Tetragonal NbSnC2 from first principles

This crystal was modelled from SiC (F-43m) by replacing 50% of the Si by W in an ordered pattern, then replacing W by Sn, then replacing Si by Nb.

How was it computed?
The geometry is from PBEsol (VASP, 520 eV cutoff) under symmetry constraints. Values from the machine-learned potential MACE-MPA-0 follow a separate relaxation.

Computing times, on virtual CPUs of a shared server
Method | k-points | One run
PBEsol (VASP) | 11×11×8 | not given
r2SCAN (GPAW) | 11×11×8 | 2.8 min on 2 CPUs
MACE-MPA-0 | n/a | 1.7 s on 1 CPU
One run is the wall time to compute the 4-atom cell from scratch, at fixed geometry with those k-points, plus any analysis of its bands, orbitals and charges, which differs between methods.

The density of states is a broadened average over interpolated bands, and can be 20% or more from the value at the Fermi level itself. The formation energy's elemental references include diamond-cubic C. The Fermi velocity is from interpolated bands, which at times puts it 10 to 20% too low.

Where are the atoms?
The crystal is tetragonal (P-4m2). Its primitive cell in extended XYZ format, in Å:
4
Lattice="-2.4643 0 2.4643 -2.4643 0 -2.4643 0 -4.9829 0" pbc="T T T"
C 0 -4.875 0
C -2.464 -2.6 0
Sn -1.232 -1.246 -1.232
Nb -1.232 -3.737 1.232

What does the calculation predict?
Property | PBEsol | MACE-MPA-0
Formation energy (eV/atom) | 0.595 | 0.475
Volume per atom (Å³) | 15.13 | 15.62
Bulk modulus (GPa) | n/a | 88
Density of states at E_F (states/eV per atom) | 0.52 | n/a
Highest phonon at Γ (cm⁻¹) | 620 | 413
Mean Fermi velocity (10⁵ m/s) | 4.2 | n/a

It has no band gap in PBEsol, and the states at the Fermi level are mainly Nb d.

What is known of its stability?
At 0 K, PBEsol finds no imaginary vibration at the zone centre. In PBEsol it is unstable against its elements.